Computed properties of Zr3Fe4Sb2 (P-62m)

The starting structure is that of Zr6PtSb2 (P-62m), with half of the Zr replaced by Fe and Pt replaced by Fe in one ordered arrangement.

Method
The geometry is from PBEsol (GPAW, 550 eV cutoff) under symmetry constraints. Values from the machine-learned potential MACE-MPA-0 follow a separate relaxation.

Computing times, on virtual CPUs of a shared server
Method | k-points | One run
PBEsol (GPAW) | 6×6×8 | 2.5 min on 4 CPUs
SCAN (VASP) | 6×6×8 | not given
MACE-MPA-0 | n/a | under 1 s on 1 CPU
One run is the wall time to compute the 9-atom cell from scratch, at fixed geometry with those k-points, plus any analysis of its bands, orbitals and charges, which differs between methods.

The density of states is a broadened average over interpolated bands, and can be 20% or more from the value at the Fermi level itself. The properties listed below are for a state with no moment on Fe. The k-mesh alone can make changes of about 3% in the density of states, so its trend here is hardly resolved. A review of the runs doubts the density of states, as the average over energy may be far from the value at the Fermi level itself, and can even change the other way.

Structure
The crystal is hexagonal, P-62m (No. 189), with a = 6.561 Å, c = 3.937 Å. Its sites are Fe 3f (0, 0.7863, 0), 1b (0, 0, 1/2); Zr 3g (0, 0.3725, 1/2); Sb 2c (1/3, 2/3, 0).

Properties
Method | Formation energy (eV/atom) | Volume per atom (Å³) | Bulk modulus (GPa) | Density of states at E_F (states/eV per atom)
PBEsol | −0.399 | 16.31 | n/a | 0.82
MACE-MPA-0 | −0.337 | 17.80 | 115 | n/a

It has no band gap in PBEsol, and the states at the Fermi level are mainly Fe d.

Stability
At 0 K, MACE-MPA-0 finds no imaginary vibration in a supercell of 72 atoms.